Relaxed structures from a DFT study of Pt on Zr's site in ZrO2 (P42/nmc)

They can include metastable forms and reference structures, such as a clean host or a free molecule. Learned potentials proposed many of the starting structures, and made any amorphous part.

A periodic cell (40 O, 1 Pt and 19 Zr atoms, charge +2, net moment 2 μB), relaxed in DD-RSH-CAM:
60
Lattice="3.6008 7.2017 -5.2272 3.6008 7.2017 5.2272 7.2017 -3.6008 -5.2272" pbc="T T T"
O 9.928 2.808 -8.095
O 10.034 6.197 -7.947
O 8.113 4.551 -7.54
Zr 6.337 4.492 -6.49
Zr 10.012 4.469 -6.544
Zr 9.948 7.944 -6.382
O 6.297 6.348 -5.605
O 6.143 2.692 -5.477
O 10.052 2.704 -5.484
O 13.36 10.013 -5.496
O 9.967 6.175 -5.327
O 8.13 0.948 -4.959
O 8.05 4.445 -4.955
O 4.384 4.577 -4.972
O 11.847 7.993 -4.922
O 8.207 8.046 -4.83
Zr 11.702 9.904 -3.965
Zr 8.2 -0.84 -3.869
Zr 8.096 2.699 -3.881
Zr 4.508 2.818 -3.916
Zr 8.014 6.232 -3.876
Zr 4.488 6.339 -3.942
Zr 8.119 9.868 -3.932
Zr 4.652 -0.91 -3.739
Zr 11.549 6.308 -3.741
O 6.226 5.902 -3.059
O 6.376 10.313 -3.062
O 9.905 2.61 -2.916
O 6.289 2.786 -2.912
O 9.887 9.812 -2.855
O 9.774 6.405 -2.718
O 4.614 0.809 -2.258
O 8.036 0.968 -2.315
O 4.391 4.327 -2.331
O 8.165 4.433 -2.321
O 11.699 8.052 -2.312
O 8.212 11.877 -2.329
O 7.851 8.054 -2.185
O 4.771 8.19 -2.192
Zr 2.696 0.899 -1.461
Zr 6.301 4.29 -1.422
Zr 6.305 11.904 -1.434
Zr 2.674 4.498 -1.261
Zr 9.818 8.13 -1.306
Zr 9.852 4.656 -1.164
Pt 6.314 8.122 -0.895
O 6.073 6.294 -0.721
O 6.56 9.933 -0.61
O 2.718 2.652 -0.371
O 6.44 2.586 -0.26
O 9.829 6.414 -0.099
O 4.632 4.435 0.255
O 7.95 4.602 0.303
O 4.728 8.131 0.344
O 0.808 0.954 0.376
O 7.876 8.067 0.362
Zr 4.474 6.189 1.307
O 6.319 6.466 2.129
O 6.273 9.739 2.161
O 4.382 8.178 2.955

A periodic cell (40 O, 1 Pt and 19 Zr atoms, charge +1, net moment 1 μB), relaxed in DD-RSH-CAM:
60
Lattice="3.6008 7.2017 -5.2272 3.6008 7.2017 5.2272 7.2017 -3.6008 -5.2272" pbc="T T T"
O 9.938 2.816 -8.118
O 8.083 4.501 -7.553
Zr 9.954 4.48 -6.568
Zr 6.31 4.5 -6.502
O 6.308 6.327 -5.57
O 6.199 2.687 -5.502
O 10.008 2.712 -5.501
O 13.459 9.937 -5.517
O 9.982 6.227 -5.442
O 8.094 0.937 -4.971
O 4.454 4.543 -4.988
O 8.11 4.461 -4.971
O 8.149 8.067 -4.869
O 11.732 8.087 -4.92
Zr 8.161 -0.845 -3.917
Zr 8.104 2.699 -3.883
Zr 4.489 2.791 -3.933
Zr 8.047 6.24 -3.919
Zr 4.518 6.311 -3.938
Zr 8.091 9.893 -3.939
Zr 11.706 9.901 -3.938
Zr 11.633 6.346 -3.847
O 2.685 2.608 -2.967
O 6.283 5.929 -3.048
O 6.325 10.273 -3.048
O 9.921 2.599 -2.923
O 6.287 2.8 -2.923
O 9.872 9.782 -2.89
O 6.383 -1.052 -2.843
O 9.825 6.453 -2.844
O 4.411 4.416 -2.363
O 8.198 11.785 -2.364
O 4.589 0.847 -2.295
O 8.027 0.957 -2.325
O 8.183 4.444 -2.328
O 11.729 8.099 -2.325
O 4.774 8.099 -2.19
O 7.833 8.103 -2.181
Zr 2.703 0.899 -1.414
Zr 6.289 4.426 -1.424
Zr 6.32 11.776 -1.424
Zr 2.699 4.5 -1.274
Zr 9.866 8.121 -1.337
Zr 6.323 0.85 -1.204
Zr 9.887 4.549 -1.205
Pt 6.307 8.1 -0.922
O 6.237 6.258 -0.407
O 6.365 9.942 -0.407
O 2.701 2.672 -0.343
O 6.348 2.665 -0.289
O 9.826 6.373 -0.214
O 4.549 4.458 0.239
O 8.073 4.514 0.306
O 4.718 8.114 0.338
O 7.886 8.088 0.343
O 0.857 0.932 0.355
Zr 4.519 6.211 1.295
Zr 8.177 6.254 1.381
O 6.323 6.392 2.26
O 4.419 8.153 2.931

A periodic cell (40 O, 1 Pt and 19 Zr atoms), relaxed in DD-RSH-CAM:
60
Lattice="3.6008 7.2017 -5.2272 3.6008 7.2017 5.2272 7.2017 -3.6008 -5.2272" pbc="T T T"
O 9.925 2.795 -8.13
O 8.094 4.504 -7.552
Zr 9.992 4.486 -6.595
Zr 6.32 4.507 -6.5
O 6.316 6.343 -5.574
O 6.202 2.676 -5.527
O 10.006 2.722 -5.525
O 10.003 6.226 -5.473
O 13.484 9.925 -5.526
O 8.123 0.929 -4.959
O 8.084 4.47 -4.959
O 4.515 4.565 -4.982
O 8.16 8.061 -4.873
O 11.691 8.108 -4.915
Zr 4.481 2.807 -3.955
Zr 8.158 -0.849 -3.91
Zr 8.104 2.698 -3.896
Zr 8.05 6.247 -3.908
Zr 4.517 6.332 -3.924
Zr 11.653 6.353 -3.874
Zr 8.09 9.868 -3.924
Zr 11.705 9.901 -3.932
O 6.284 5.941 -3.056
O 6.323 10.26 -3.055
O 2.686 2.628 -2.968
O 9.928 2.634 -2.95
O 6.28 2.764 -2.951
O 6.365 -1.024 -2.872
O 9.844 6.422 -2.873
O 9.884 9.804 -2.903
O 4.406 4.417 -2.366
O 8.201 11.783 -2.368
O 4.574 0.844 -2.287
O 8.038 0.963 -2.324
O 8.172 4.437 -2.326
O 11.715 8.095 -2.325
O 4.723 8.091 -2.192
O 7.883 8.11 -2.19
Zr 2.704 0.899 -1.418
Zr 6.278 4.437 -1.424
Zr 9.818 8.114 -1.369
Zr 6.331 11.763 -1.423
Zr 2.686 4.492 -1.272
Zr 6.32 0.864 -1.225
Zr 9.89 4.535 -1.225
Pt 6.302 8.1 -0.881
O 6.245 6.175 -0.43
O 6.362 10.025 -0.43
O 2.691 2.655 -0.346
O 6.324 2.675 -0.299
O 9.807 6.374 -0.246
O 4.489 4.434 0.245
O 8.116 4.492 0.311
O 0.845 0.938 0.355
O 4.737 8.106 0.367
O 7.867 8.095 0.368
Zr 4.526 6.192 1.272
Zr 8.158 6.247 1.353
O 6.322 6.371 2.259
O 4.435 8.155 2.942

A periodic cell (40 O, 1 Pt and 19 Zr atoms, charge -1, net moment 1 μB), relaxed in DD-RSH-CAM:
60
Lattice="3.6008 7.2017 -5.2272 3.6008 7.2017 5.2272 7.2017 -3.6008 -5.2272" pbc="T T T"
O 9.864 2.683 -8.128
O 8.113 4.528 -7.542
Zr 9.992 4.508 -6.602
Zr 6.339 4.509 -6.482
O 6.408 6.349 -5.597
O 6.303 2.71 -5.517
O 9.998 2.732 -5.542
O 9.964 6.254 -5.479
O 13.488 9.901 -5.522
O 4.586 4.582 -4.964
O 8.128 0.918 -4.92
O 8.091 4.479 -4.921
O 11.704 8.075 -4.897
O 8.178 8.098 -4.817
Zr 4.478 2.793 -3.962
Zr 8.136 -0.935 -3.95
Zr 8.074 2.69 -3.884
Zr 4.465 6.347 -3.909
Zr 8.014 6.266 -3.912
Zr 8.092 9.89 -3.892
Zr 11.671 9.889 -3.934
Zr 11.582 6.334 -3.843
O 6.295 10.232 -3.062
O 2.658 2.587 -3.025
O 9.926 2.656 -2.953
O 6.247 5.971 -3.047
O 6.348 -0.9 -2.859
O 6.27 2.755 -2.919
O 9.804 6.367 -2.851
O 9.885 9.827 -2.874
O 4.502 8.093 -2.435
O 8.209 11.808 -2.368
O 8.054 1.008 -2.28
O 4.385 4.382 -2.346
O 8.127 4.432 -2.303
O 11.672 8.033 -2.294
O 4.533 0.884 -2.223
O 7.92 8.096 -2.161
Zr 2.658 0.905 -1.421
Zr 6.241 4.454 -1.408
Zr 6.338 11.746 -1.429
Zr 2.645 4.51 -1.272
Zr 9.877 4.488 -1.272
Zr 9.783 8.093 -1.284
Zr 6.304 0.887 -1.238
Pt 6.317 8.114 -0.86
O 2.661 2.658 -0.371
O 6.184 6.18 -0.407
O 6.565 10.029 -0.446
O 6.346 2.698 -0.273
O 9.925 6.28 -0.257
O 0.917 0.878 0.233
O 4.464 4.439 0.259
O 8.138 4.502 0.331
O 4.641 8.146 0.273
O 8.275 8.085 0.424
Zr 4.525 6.232 1.243
Zr 8.181 6.275 1.365
O 6.326 6.417 2.223
O 4.418 8.131 2.867

A periodic cell (40 O, 1 Pt and 19 Zr atoms, charge -2), relaxed in DD-RSH-CAM:
60
Lattice="3.6008 7.2017 -5.2272 3.6008 7.2017 5.2272 7.2017 -3.6008 -5.2272" pbc="T T T"
O 9.828 2.377 -8.229
O 8.123 4.489 -7.523
Zr 6.293 4.539 -6.461
Zr 9.811 4.62 -6.453
O 6.421 2.712 -5.555
O 9.842 2.767 -5.578
O 13.63 9.853 -5.551
O 6.369 6.376 -5.491
O 9.836 6.409 -5.472
O 11.691 8.11 -4.955
O 8.06 8.203 -5.03
O 8.166 0.936 -4.923
O 4.76 4.509 -4.864
O 8.109 4.569 -4.889
Zr 8.03 -0.852 -4.03
Zr 4.471 2.688 -3.914
Zr 8.107 2.755 -3.911
Zr 4.503 6.285 -3.885
Zr 8.031 6.454 -3.924
Zr 8.118 9.883 -3.885
Zr 11.683 9.908 -3.929
Zr 11.598 6.367 -3.829
O 9.947 2.688 -2.961
O 6.309 -0.868 -2.885
O 6.291 2.627 -2.93
O 2.647 2.669 -2.934
O 6.32 6.063 -2.934
O 9.828 6.088 -2.912
O 6.23 9.848 -2.936
O 9.914 10.01 -2.913
O 8.257 8.105 -2.543
O 4.47 0.92 -2.335
O 8.102 0.977 -2.346
O 4.466 4.393 -2.258
O 4.253 7.761 -2.348
O 11.569 7.98 -2.316
O 8.11 11.709 -2.302
O 8.095 4.29 -2.221
Zr 6.29 0.986 -1.36
Zr 6.281 11.763 -1.364
Zr 2.677 0.945 -1.308
Zr 2.63 4.546 -1.304
Zr 9.909 4.478 -1.313
Zr 6.272 4.572 -1.335
Zr 9.77 8.131 -1.281
Pt 5.489 8.884 -1.314
O 2.597 2.713 -0.322
O 6.312 2.755 -0.273
O 10.02 6.3 -0.335
O 6.627 10.089 -0.274
O 6.338 6.081 -0.053
O 0.924 0.885 0.311
O 4.329 4.492 0.337
O 4.533 8.162 0.313
O 8.348 4.479 0.358
O 8.335 8.073 0.359
Zr 4.598 6.27 1.299
Zr 8.053 6.31 1.296
O 6.317 6.296 2.423
O 4.508 8.067 2.9

A periodic cell (40 O, 1 Pt and 19 Zr atoms, charge -4), relaxed in DD-RSH-CAM:
60
Lattice="3.6008 7.2017 -5.2272 3.6008 7.2017 5.2272 7.2017 -3.6008 -5.2272" pbc="T T T"
O 9.821 2.365 -8.2
O 8.196 4.345 -7.447
Zr 6.334 4.506 -6.546
Zr 9.9 4.617 -6.44
O 6.625 2.691 -5.67
O 6.556 6.366 -5.691
O 9.85 2.738 -5.55
O 13.729 9.806 -5.557
O 9.769 6.475 -5.545
O 8.094 8.285 -5.063
O 4.788 4.464 -4.898
O 11.563 8.198 -4.912
O 8.228 0.891 -4.838
O 8.165 4.575 -4.818
Zr 8.057 6.482 -4.005
Zr 8.035 -0.962 -3.9
Zr 8.032 2.742 -3.933
Zr 4.293 2.755 -3.872
Zr 4.396 6.294 -3.893
Zr 11.63 6.463 -3.911
Zr 7.978 9.964 -3.851
Zr 11.627 9.975 -3.86
O 6.274 6.015 -3.128
O 6.19 2.719 -2.956
O 9.837 10.094 -2.953
O 6.243 -0.717 -2.914
O 9.84 2.638 -2.917
O 9.834 6.127 -2.911
O 6.214 10.092 -2.893
O 2.518 2.689 -2.762
O 8.214 8.15 -2.588
O 4.175 8.06 -2.547
O 4.359 0.959 -2.407
O 8.008 0.993 -2.253
O 4.368 4.404 -2.309
O 11.541 8.067 -2.304
O 8.048 11.726 -2.272
O 8.089 4.177 -2.203
Zr 6.223 4.574 -1.459
Zr 6.19 1.063 -1.37
Zr 9.855 4.436 -1.309
Zr 2.543 4.567 -1.256
Zr 9.733 8.085 -1.307
Zr 6.209 11.653 -1.342
Zr 2.655 1.015 -1.248
O 7.302 6.131 -0.702
Pt 5.805 7.362 -0.412
O 6.407 2.852 -0.344
O 10.115 6.288 -0.339
O 2.698 2.754 -0.227
O 6.266 10.146 -0.02
O 1.07 0.862 0.283
O 4.52 4.537 0.296
O 8.456 8.26 0.346
O 4.163 8.264 0.388
O 8.614 4.444 0.496
Zr 8.102 6.393 1.191
Zr 4.45 6.256 1.438
O 6.378 5.946 2.174
O 4.533 7.859 2.965

A periodic cell (40 O, 1 Pt and 19 Zr atoms, charge +6, net moment 4 μB), relaxed in DD-RSH-CAM:
60
Lattice="3.6008 7.2017 -5.2272 3.6008 7.2017 5.2272 7.2017 -3.6008 -5.2272" pbc="T T T"
O 9.965 2.855 -8.01
O 9.965 6.089 -8.001
O 7.996 4.474 -7.66
Zr 6.15 4.479 -6.638
Zr 9.647 4.504 -6.463
O 6.141 6.238 -5.616
O 6.255 2.775 -5.469
O 13.584 10.061 -5.426
O 9.923 2.719 -5.345
O 9.896 6.315 -5.346
O 8.027 1.033 -5.05
O 8.09 4.545 -5.053
O 7.98 8.092 -5.054
O 11.948 8.032 -4.981
O 4.72 8.144 -4.668
Zr 8.04 -0.667 -3.972
Zr 8.002 2.788 -3.987
Zr 4.423 6.124 -4.022
Zr 8.08 6.359 -3.967
Zr 8.104 9.86 -4.001
Zr 4.53 2.731 -3.874
Zr 11.72 9.902 -3.902
Zr 11.617 6.379 -3.766
O 2.719 2.59 -2.997
O 6.152 6.701 -3.043
O 6.195 9.585 -2.981
O 9.905 9.871 -2.885
O 6.295 2.693 -2.793
O 9.859 6.367 -2.785
O 9.724 2.727 -2.739
O 4.532 4.516 -2.488
O 7.945 4.67 -2.464
O 7.925 11.659 -2.48
O 4.522 0.748 -2.385
O 8.072 0.809 -2.4
O 8.186 8.139 -2.45
O 11.788 8.124 -2.407
Pt 6.415 8.108 -1.707
Zr 2.724 0.929 -1.357
Zr 9.724 4.6 -1.413
Zr 6.273 0.774 -1.326
Zr 6.28 4.274 -1.275
Zr 2.783 4.609 -1.3
Zr 10.008 8.165 -1.347
Zr 6.207 11.905 -1.285
O 4.574 8.116 -1.028
O 6.739 6.598 -0.528
O 6.708 9.545 -0.469
O 2.74 2.823 -0.33
O 6.328 2.544 -0.217
O 10.106 6.2 -0.209
O 7.898 11.604 0.139
O 7.99 4.482 0.163
O 4.688 4.589 0.157
O 8.497 8.007 0.361
O 4.642 8.103 0.378
Zr 8.109 6.147 1.42
Zr 4.31 6.219 1.448
O 6.226 6.229 2.163
O 4.421 8.084 2.933

A periodic cell (40 O and 20 Zr atoms), relaxed in HSE06:
60
Lattice="3.6008 7.2017 -5.2272 3.6008 7.2017 5.2272 7.2017 -3.6008 -5.2272" pbc="T T T"
O 9.884 2.689 -8.118
O 8.077 4.483 -7.544
Zr 6.271 4.49 -6.536
Zr 9.877 4.493 -6.514
O 6.302 2.703 -5.504
O 9.895 2.679 -5.506
O 6.291 6.28 -5.5
O 9.901 6.304 -5.503
O 13.503 9.902 -5.504
O 8.072 0.892 -4.932
O 4.473 4.485 -4.929
O 8.12 4.497 -4.93
O 8.076 8.091 -4.934
O 11.724 8.089 -4.934
Zr 8.073 -0.908 -3.907
Zr 4.474 2.685 -3.907
Zr 8.073 2.695 -3.912
Zr 4.474 6.29 -3.915
Zr 8.075 6.293 -3.903
Zr 11.675 6.289 -3.916
Zr 8.074 9.894 -3.912
Zr 11.678 9.889 -3.906
O 6.277 -0.916 -2.887
O 2.674 2.69 -2.887
O 6.278 2.683 -2.888
O 9.874 2.691 -2.89
O 6.273 6.293 -2.886
O 9.883 6.293 -2.892
O 6.278 9.888 -2.887
O 9.877 9.893 -2.891
O 4.471 0.889 -2.317
O 8.082 0.88 -2.317
O 4.481 4.484 -2.317
O 8.076 4.495 -2.315
O 4.475 8.093 -2.322
O 8.083 8.087 -2.32
O 11.681 8.1 -2.32
O 8.072 11.689 -2.32
Zr 2.675 0.891 -1.283
Zr 6.273 0.889 -1.309
Zr 2.675 4.492 -1.304
Zr 6.277 4.492 -1.285
Zr 9.879 4.494 -1.306
Zr 6.275 8.088 -1.312
Zr 9.88 8.095 -1.289
Zr 6.274 11.689 -1.282
O 2.694 2.703 -0.271
O 6.3 2.679 -0.274
O 6.303 6.304 -0.27
O 9.896 6.282 -0.277
O 6.298 9.875 -0.274
O 0.909 0.892 0.295
O 4.523 4.493 0.297
O 8.077 4.49 0.299
O 4.471 8.089 0.29
O 8.124 8.091 0.297
Zr 4.468 6.293 1.317
Zr 8.075 6.29 1.318
O 6.276 6.284 2.34
O 4.481 8.085 2.9

A periodic cell (40 O and 20 Zr atoms), relaxed in DD-RSH-CAM:
60
Lattice="3.6008 7.2017 -5.2272 3.6008 7.2017 5.2272 7.2017 -3.6008 -5.2272" pbc="T T T"
O 9.891 2.671 -8.126
O 8.101 4.483 -7.545
Zr 6.303 4.496 -6.527
Zr 9.905 4.491 -6.537
O 6.287 2.688 -5.525
O 9.919 2.694 -5.516
O 6.316 6.296 -5.525
O 9.895 6.287 -5.523
O 13.5 9.887 -5.509
O 8.109 0.899 -4.924
O 4.51 4.501 -4.932
O 8.084 4.483 -4.928
O 8.107 8.102 -4.929
O 11.703 8.08 -4.923
Zr 8.1 -0.907 -3.933
Zr 4.488 2.69 -3.94
Zr 8.089 2.699 -3.898
Zr 4.492 6.294 -3.909
Zr 8.091 6.298 -3.932
Zr 11.69 6.291 -3.9
Zr 8.101 9.899 -3.907
Zr 11.698 9.889 -3.932
O 6.305 -0.935 -2.91
O 2.703 2.656 -2.91
O 6.285 2.656 -2.907
O 9.906 2.672 -2.901
O 6.299 6.264 -2.914
O 9.889 6.268 -2.912
O 6.294 9.882 -2.909
O 9.908 9.861 -2.913
O 4.498 0.848 -2.316
O 8.1 0.88 -2.309
O 8.095 4.444 -2.316
O 4.492 4.476 -2.318
O 4.501 8.063 -2.318
O 8.095 8.073 -2.316
O 11.701 8.057 -2.309
O 8.102 11.655 -2.317
Zr 2.696 0.897 -1.312
Zr 6.297 0.893 -1.305
Zr 2.695 4.498 -1.3
Zr 6.293 4.494 -1.311
Zr 9.893 4.485 -1.301
Zr 6.301 8.09 -1.304
Zr 9.892 8.095 -1.301
Zr 6.306 11.687 -1.306
O 2.689 2.689 -0.295
O 6.316 2.692 -0.296
O 6.294 6.289 -0.302
O 9.924 6.288 -0.297
O 6.335 9.888 -0.297
O 0.901 0.881 0.297
O 4.505 4.485 0.297
O 8.113 4.493 0.296
O 4.51 8.1 0.293
O 8.114 8.077 0.297
Zr 4.494 6.301 1.298
Zr 8.097 6.286 1.319
O 6.291 6.266 2.314
O 4.494 8.079 2.911

A periodic cell (40 O, 1 Pt and 19 Zr atoms, charge +6, net moment 4 μB), relaxed in HSE06:
60
Lattice="3.6008 7.2017 -5.2272 3.6008 7.2017 5.2272 7.2017 -3.6008 -5.2272" pbc="T T T"
O 9.968 2.866 -8.002
O 9.967 6.086 -7.994
O 7.985 4.471 -7.677
Zr 6.148 4.477 -6.637
Zr 9.634 4.505 -6.483
O 6.143 6.237 -5.596
O 6.267 2.772 -5.455
O 13.569 10.046 -5.417
O 9.925 2.73 -5.336
O 9.896 6.307 -5.337
O 8.045 1.028 -5.069
O 8.075 4.546 -5.07
O 7.987 8.093 -5.056
O 11.939 8.026 -4.993
O 4.709 8.14 -4.681
Zr 8.04 -0.683 -3.984
Zr 8 2.781 -3.982
Zr 4.416 6.124 -4.037
Zr 8.082 6.352 -3.977
Zr 8.112 9.873 -4.007
Zr 4.531 2.696 -3.891
Zr 11.722 9.904 -3.908
Zr 11.619 6.379 -3.761
O 2.721 2.573 -2.981
O 6.138 6.73 -3.029
O 6.184 9.571 -2.971
O 9.905 9.853 -2.869
O 6.297 2.679 -2.778
O 9.851 6.376 -2.774
O 9.723 2.725 -2.727
O 4.538 4.523 -2.498
O 7.939 4.675 -2.488
O 7.924 11.642 -2.5
O 4.524 0.745 -2.383
O 8.075 0.804 -2.417
O 8.173 8.147 -2.438
O 11.799 8.125 -2.417
Pt 6.42 8.117 -1.685
Zr 2.716 0.929 -1.353
Zr 9.712 4.59 -1.41
Zr 6.281 0.777 -1.326
Zr 6.281 4.29 -1.28
Zr 2.794 4.623 -1.301
Zr 10.009 8.166 -1.336
Zr 6.208 11.873 -1.287
O 4.581 8.115 -1.028
O 6.755 6.663 -0.509
O 6.704 9.516 -0.457
O 2.755 2.827 -0.316
O 6.323 2.554 -0.2
O 10.105 6.189 -0.197
O 7.986 4.491 0.146
O 4.694 4.605 0.145
O 7.901 11.594 0.121
O 8.51 8 0.352
O 4.637 8.103 0.376
Zr 8.113 6.177 1.399
Zr 4.314 6.23 1.457
O 6.226 6.242 2.189
O 4.41 8.084 2.924

A periodic cell (40 O, 1 Pt and 19 Zr atoms, charge +5, net moment 3 μB), relaxed in HSE06:
60
Lattice="3.6008 7.2017 -5.2272 3.6008 7.2017 5.2272 7.2017 -3.6008 -5.2272" pbc="T T T"
O 9.956 2.859 -8.035
O 9.971 6.09 -8.003
O 7.988 4.475 -7.685
Zr 9.623 4.505 -6.495
O 6.142 6.22 -5.636
O 6.309 2.802 -5.477
O 9.93 2.715 -5.374
O 13.575 10.008 -5.449
O 9.869 6.325 -5.346
O 8.108 4.546 -5.053
O 8.052 1.011 -5.039
O 11.925 8.027 -4.983
O 7.974 8.107 -5.032
O 4.781 8.093 -4.601
Zr 4.399 6.089 -4.064
Zr 8.058 -0.706 -3.973
Zr 7.999 2.766 -3.995
Zr 8.123 6.355 -3.981
Zr 8.11 9.88 -3.989
Zr 4.563 2.568 -3.938
Zr 11.701 9.917 -3.892
Zr 11.648 6.408 -3.728
O 6.12 6.835 -3.112
O 2.741 2.633 -2.933
O 6.215 9.682 -2.875
O 9.882 9.879 -2.881
O 6.302 2.684 -2.777
O 9.717 2.735 -2.752
O 9.859 6.368 -2.775
O 4.567 4.586 -2.48
O 7.912 4.72 -2.485
O 7.936 11.679 -2.498
O 4.494 0.755 -2.352
O 8.063 0.809 -2.411
O 8.169 8.148 -2.414
O 11.779 8.136 -2.391
Pt 6.401 8.127 -1.674
Zr 9.701 4.556 -1.419
Zr 9.762 11.677 -1.446
Zr 6.276 0.785 -1.333
Zr 2.697 0.938 -1.303
Zr 6.268 4.292 -1.27
Zr 2.796 4.595 -1.34
Zr 6.209 11.815 -1.293
Zr 9.96 8.124 -1.237
O 4.555 8.154 -1.028
O 6.665 6.551 -0.601
O 6.632 9.522 -0.405
O 2.723 2.826 -0.284
O 6.325 2.549 -0.202
O 10.156 6.131 -0.222
O 8.011 4.484 0.137
O 7.891 11.538 0.116
O 4.676 4.574 0.159
O 8.623 8 0.404
O 4.601 8.126 0.379
Zr 8.14 6.256 1.323
Zr 4.317 6.227 1.435
O 6.236 6.244 2.099
O 4.426 8.081 2.939

A periodic cell (40 O, 1 Pt and 19 Zr atoms, charge -3, net moment 1 μB), relaxed in HSE06:
60
Lattice="3.6008 7.2017 -5.2272 3.6008 7.2017 5.2272 7.2017 -3.6008 -5.2272" pbc="T T T"
O 9.819 2.306 -8.276
O 8.162 4.61 -7.469
Zr 6.358 4.566 -6.418
Zr 9.859 4.667 -6.378
O 9.582 2.759 -5.648
O 13.709 9.793 -5.579
O 6.395 2.712 -5.543
O 6.395 6.424 -5.46
O 9.769 6.502 -5.391
O 8.033 0.944 -4.974
O 11.738 8.058 -5.043
O 7.969 8.332 -5.042
O 4.868 4.523 -4.827
O 8.078 4.624 -4.818
Zr 8.093 -0.815 -4.018
Zr 4.473 2.678 -3.974
Zr 11.701 9.82 -3.969
Zr 8.101 2.771 -3.921
Zr 4.494 6.274 -3.87
Zr 11.508 6.309 -3.853
Zr 8.004 6.563 -3.939
Zr 8.236 9.977 -3.868
O 6.346 10.143 -3.123
O 9.945 2.616 -3.013
O 6.264 2.657 -2.913
O 9.752 6.041 -2.859
O 6.349 6.055 -2.882
O 10.005 10.103 -2.884
O 6.374 -0.872 -2.817
O 8.295 8.18 -2.564
O 8.072 1.001 -2.418
O 11.522 7.958 -2.401
O 4.512 0.925 -2.34
O 4.407 4.33 -2.296
O 8.205 11.8 -2.325
O 4.24 7.581 -2.199
O 8.074 4.152 -2.115
Zr 6.28 11.715 -1.471
Zr 6.316 1.005 -1.399
Zr 6.201 4.561 -1.369
Zr 2.703 0.961 -1.34
Zr 9.881 4.445 -1.268
Zr 2.573 4.592 -1.332
Pt 5.518 8.844 -1.318
Zr 9.79 8.097 -1.218
O 2.399 2.753 -0.492
O 6.821 10.08 -0.449
O 10.012 6.265 -0.289
O 6.338 2.757 -0.229
O 6.393 6.014 0.005
O 4.305 4.529 0.252
O 0.94 0.887 0.432
O 8.468 4.423 0.449
O 8.347 8.025 0.361
O 4.226 8.053 0.453
Zr 8.118 6.255 1.346
Zr 4.653 6.26 1.379
O 6.203 9.737 2.113
O 6.373 6.368 2.462
O 4.483 7.999 2.981

A periodic cell (40 O, 1 Pt and 19 Zr atoms, charge -3, net moment 1 μB), relaxed in HSE06:
60
Lattice="3.6008 7.2017 -5.2272 3.6008 7.2017 5.2272 7.2017 -3.6008 -5.2272" pbc="T T T"
O 9.95 2.742 -8.027
O 8.207 4.703 -7.489
Zr 6.353 4.482 -6.582
Zr 9.888 4.481 -6.378
O 6.651 2.676 -5.724
O 6.4 6.281 -5.591
O 9.808 6.403 -5.512
O 9.802 2.67 -5.427
O 13.646 9.727 -5.438
O 8.035 8.171 -5.074
O 4.756 4.351 -4.987
O 11.506 8.204 -4.959
O 8.148 0.863 -4.929
O 8.186 4.542 -4.83
O 4.671 8.005 -4.723
Zr 4.495 6.106 -3.989
Zr 11.631 6.436 -3.97
Zr 8.144 6.451 -3.988
Zr 8.148 9.918 -3.958
Zr 8.121 -0.925 -3.864
Zr 4.241 2.606 -3.898
Zr 8.036 2.699 -3.919
Zr 11.785 9.898 -3.867
O 6.348 6.022 -3.066
O 9.977 10.266 -3.063
O 6.276 -0.534 -3.014
O 6.183 2.676 -3.023
O 6.375 10.156 -2.977
O 9.857 2.634 -2.866
O 9.873 6.106 -2.866
O 2.475 2.564 -2.801
O 8.391 8.191 -2.619
O 4.383 0.991 -2.384
O 4.306 4.373 -2.448
O 11.652 8.137 -2.385
O 8.088 0.994 -2.299
O 8.133 11.809 -2.324
O 8.045 4.178 -2.194
O 4.317 8.631 -2.164
Zr 6.137 4.459 -1.457
Zr 6.236 0.953 -1.42
Zr 6.303 11.594 -1.393
Zr 2.64 0.901 -1.279
Zr 9.813 4.375 -1.283
Pt 5.563 7.325 -1.293
Zr 9.85 8.003 -1.254
Zr 2.596 4.512 -1.222
O 6.19 2.756 -0.376
O 6.823 6.034 -0.41
O 2.676 2.71 -0.272
O 10.07 6.209 -0.317
O 6.224 10.099 -0.05
O 4.472 4.575 0.203
O 8.357 8.15 0.269
O 8.498 4.418 0.434
O 4.251 8.143 0.511
Zr 8.122 6.295 1.26
Zr 4.415 6.293 1.409
O 6.311 6.338 2.182
O 4.448 7.797 3.111

A periodic cell (40 O, 1 Pt and 19 Zr atoms, charge +6, net moment 4 μB), relaxed in DD-RSH-CAM:
60
Lattice="3.6008 7.2017 -5.2272 3.6008 7.2017 5.2272 7.2017 -3.6008 -5.2272" pbc="T T T"
O 9.96 2.856 -7.991
O 9.975 6.086 -7.993
O 7.995 4.487 -7.657
Zr 6.152 4.483 -6.629
Zr 9.647 4.507 -6.463
O 6.161 6.241 -5.585
O 6.253 2.763 -5.467
O 13.586 10.074 -5.403
O 9.92 2.735 -5.322
O 9.914 6.306 -5.337
O 8.054 1.033 -5.058
O 8.082 4.542 -5.054
O 7.997 8.082 -5.063
O 11.952 8.04 -4.976
O 4.717 8.147 -4.666
Zr 8.026 -0.672 -3.974
Zr 8.003 2.79 -3.967
Zr 4.428 6.128 -4.004
Zr 8.056 6.357 -3.97
Zr 8.112 9.853 -4.016
Zr 4.526 2.741 -3.899
Zr 11.722 9.915 -3.901
Zr 11.604 6.37 -3.767
O 2.719 2.507 -3.067
O 6.187 9.534 -3.055
O 6.157 6.648 -2.983
O 9.914 9.869 -2.884
O 6.284 2.693 -2.792
O 9.84 6.362 -2.777
O 9.728 2.727 -2.725
O 4.509 4.495 -2.491
O 7.945 4.646 -2.469
O 8.182 8.149 -2.466
O 7.926 11.649 -2.474
O 4.541 0.718 -2.378
O 8.08 0.805 -2.403
O 11.793 8.098 -2.405
Pt 6.409 8.126 -1.721
Zr 2.729 0.917 -1.379
Zr 9.714 4.604 -1.408
Zr 10.005 8.158 -1.351
Zr 6.283 0.77 -1.319
Zr 6.271 4.279 -1.286
Zr 2.775 4.635 -1.277
Zr 6.209 11.915 -1.272
O 4.575 8.111 -1.026
O 6.703 9.62 -0.552
O 6.747 6.657 -0.483
O 2.772 2.815 -0.38
O 6.318 2.551 -0.22
O 10.09 6.209 -0.2
O 7.918 11.627 0.14
O 7.972 4.492 0.163
O 4.683 4.605 0.155
O 8.477 8.011 0.35
O 4.647 8.091 0.377
Zr 8.116 6.165 1.423
Zr 4.314 6.22 1.464
O 6.226 6.249 2.197
O 4.406 8.089 2.937
